Relaxed structures: ZrTiSi4

In ZrTiSi4, every Ti atom was replaced by V, Ni, Nb or Hf. Each began in the structure of ZrTiSi4, and the atoms and the lattice relaxed within its symmetry.

ZrNiSi4 (P2/c), unstable to distortion according to a learned potential, relaxed in PBEsol (VASP):
{"group": "P2/c", "cell": {"a": 4.891, "b": 8.442, "c": 4.78, "beta": 119.04}, "sites": [["Ni", "2e", 0, 0.1517, 0.75], ["Si", "4g", 0.152, 0.3696, 0.0923], ["Si", "4g", 0.2928, 0.0965, 0.3798], ["Zr", "2f", 0.5, 0.3622, 0.75]]}

ZrHfSi4 (P2/c), relaxed in r2SCAN (VASP):
{"group": "P2/c", "cell": {"a": 5.011, "b": 8.916, "c": 5.011, "beta": 119.26}, "sites": [["Hf", "2e", 0, 0.1243, 0.75], ["Si", "4g", 0.153, 0.3739, 0.0967], ["Si", "4g", 0.3463, 0.1241, 0.4033], ["Zr", "2f", 0.5, 0.3744, 0.75]]}

ZrVSi4 (P2/c), held on the lattice of ZrTiSi4, relaxed in PBEsol (VASP):
{"group": "P2/c", "cell": {"a": 4.873, "b": 8.721, "c": 4.873, "beta": 119.2}, "sites": [["Si", "4g", 0.1555, 0.3652, 0.0889], ["Si", "4g", 0.3296, 0.1161, 0.4029], ["V", "2e", 0, 0.1223, 0.75], ["Zr", "2f", 0.5, 0.372, 0.75]]}
